Relaxed structures: SnO

In a sheet of SnO, every Sn atom was replaced by Ni or Pb. Each began in the structure of SnO, and the atoms and the in-plane lattice relaxed within its symmetry.

A sheet of NiO, relaxed in LDA (Quantum ESPRESSO):
4
Lattice="3.623 0 0 0 3.623 0 0 0 15.2168" pbc="T T F"
Ni 1.811 0 7.243
O 0 0 7.608
O 1.811 1.811 7.608
Ni 0 1.811 7.974

A sheet of PbO, relaxed in LDA (Quantum ESPRESSO):
4
Lattice="3.9061 0 0 0 3.9061 0 0 0 15.4366" pbc="T T F"
Pb 1.953 0 6.522
O 0 0 7.718
O 1.953 1.953 7.718
Pb 0 1.953 8.915

A sheet of NiO, held on the lattice of SnO, relaxed in LDA (Quantum ESPRESSO):
4
Lattice="3.7324 0 0 0 3.7324 0 0 0 15.3233" pbc="T T F"
Ni 1.866 0 7.442
O 0 0 7.662
O 1.866 1.866 7.662
Ni 0 1.866 7.882
